DyCoSi3 (Pm-3m)

The starting structure is that of GdRuGa3 (Pm-3m), with Gd replaced by Dy, Ru replaced by Co, and Ga replaced by Si.

Method
VASP relaxed the atoms and the lattice in PBE, with PBE PAW potentials (Si, Co, Dy_3), a 520 eV cutoff, Gaussian smearing of 0.1 eV and 4×4×4 k-points along the computed cell's own vectors. The spins are collinear and spin–orbit coupling is left out, so no moment has an orbital part. An atom's moment is the part within a sphere round it, so the atoms' moments needn't add up to the cell's.

Computing times, on virtual CPUs of a shared Intel Xeon server
Method | k-points | Work | Runs | Total CPU time
PBE (VASP) | 4×4×4 | 1 cell of 15 atoms, relaxed | 3 | 15 min
A total includes any relaxation, mostly from another method's geometry, and further runs for band edges, spin states, other properties or references, whose cells and meshes can differ.

A machine-learned potential finds that the relaxed structure, once disturbed, distorts and gains about 108 meV per atom or more. The 4f electrons of Dy are frozen in the core, as in Dy³⁺, so no computed moment includes theirs. By Hund's rules the free ion has 10 μB, from spin and orbit together, and a crystal's field can lower that. The PBE formation energy is against the pure elements, each relaxed by the same method, and has no fitted corrections. In a test on known compounds, such values lay typically 0.05 eV per atom from measured enthalpies, and over 0.18 in one case of ten. It doesn't show whether the crystal is stable against other compounds.

Structure
The crystal is cubic (Pm-3m). Its 15-atom cell in fractional coordinates:
a, b, c = 6.134, 6.134, 6.134 Å; α, β, γ = 90°, 90°, 90°
Si 0.5 0.5 0.5
Si 0.2021 0.2021 0.7979
Si 0.2021 0.7979 0.2021
Si 0.7979 0.2021 0.2021
Si 0.7979 0.7979 0.7979
Si 0.7979 0.7979 0.2021
Si 0.7979 0.2021 0.7979
Si 0.2021 0.7979 0.7979
Si 0.2021 0.2021 0.2021
Co 0 0 0.5
Co 0 0.5 0
Co 0.5 0 0
Dy 0.5 0.5 0
Dy 0.5 0 0.5
Dy 0 0.5 0.5

Spin moments in μB, without the 4f electrons of Dy, in the same order of atoms:
PBE: 0.00 0.00 0.00 0.00 0.00 0.00 0.00 0.00 0.00 0.00 0.00 0.00 0.00 0.00 0.00

Results
Net spin moment of the 15-atom cell, without the 4f electrons of Dy: PBE gives 0.00 μB
Formation energy: PBE gives −0.383 eV/atom
Volume: PBE gives 15.39 Å³ per atom

In PBE the state given has no atom with a moment of 0.1 μB or more, and no gap or one of under 0.1 eV. Its spins started with sizes of 2.5 μB on Co. The crystal was first relaxed from a start with parallel spins, and one other pattern of signs was then tried at that geometry. That ended with much the same moments as the first. An order that wasn't tried may lie lower. The relaxation kept the symmetry of the atoms and their starting spins. Any distortions of under 0.02 Å were then averaged out.